Relaxed structures: VPt2

In VPt2, every V atom was replaced by Cr or Mn. Each began in the structure of VPt2, and the atoms and the lattice relaxed within its symmetry.

VPt2 (Immm), relaxed in r2SCAN+rVV10 (our DFT code):
{"group": "Immm", "cell": {"a": 2.715, "b": 3.781, "c": 8.336}, "sites": [["Pt", "4i", 0, 0, 0.3394], ["V", "2a", 0, 0, 0]]}

CrPt2 (Immm), not the ground state, relaxed in SG4 (VASP) (doubtful):
{"group": "Immm", "cell": {"a": 2.682, "b": 3.765, "c": 8.139}, "sites": [["Cr", "2a", 0, 0, 0], ["Pt", "4i", 0, 0, 0.3392]]}

MnPt2 (Immm), spin-polarized, not the ground state, relaxed in PBEsol (our DFT code):
{"group": "Immm", "cell": {"a": 2.75, "b": 3.693, "c": 8.449}, "sites": [["Mn", "2a", 0, 0, 0], ["Pt", "4i", 0, 0, 0.3392]]}

MnPt2 (Immm), spin-polarized, not the ground state, relaxed in r2SCAN+rVV10 (our DFT code):
{"group": "Immm", "cell": {"a": 2.779, "b": 3.724, "c": 8.614}, "sites": [["Mn", "2a", 0, 0, 0], ["Pt", "4i", 0, 0, 0.339]]}

MnPt2 (Immm), spin-polarized, not the ground state, relaxed in HSE06 (our DFT code):
{"group": "Immm", "cell": {"a": 2.802, "b": 3.798, "c": 8.664}, "sites": [["Mn", "2a", 0, 0, 0], ["Pt", "4i", 0, 0, 0.3382]]}

MnPt2 (Immm), held on the lattice of VPt2, spin-polarized, relaxed in r2SCAN (our DFT code):
{"group": "Immm", "cell": {"a": 2.724, "b": 3.79, "c": 8.371}, "sites": [["Mn", "2a", 0, 0, 0], ["Pt", "4i", 0, 0, 0.3375]]}

MnPt2 (Immm), held on the lattice of VPt2, spin-polarized, relaxed in PBEsol (our DFT code):
{"group": "Immm", "cell": {"a": 2.711, "b": 3.78, "c": 8.302}, "sites": [["Mn", "2a", 0, 0, 0], ["Pt", "4i", 0, 0, 0.3377]]}

MnPt2 (Immm), held on the lattice of VPt2, spin-polarized, relaxed in r2SCAN+rVV10 (our DFT code):
{"group": "Immm", "cell": {"a": 2.715, "b": 3.781, "c": 8.336}, "sites": [["Mn", "2a", 0, 0, 0], ["Pt", "4i", 0, 0, 0.3374]]}

MnPt2 (Immm), held on the lattice of VPt2, spin-polarized, relaxed in HSE06 (our DFT code):
{"group": "Immm", "cell": {"a": 2.692, "b": 3.798, "c": 8.349}, "sites": [["Mn", "2a", 0, 0, 0], ["Pt", "4i", 0, 0, 0.3372]]}
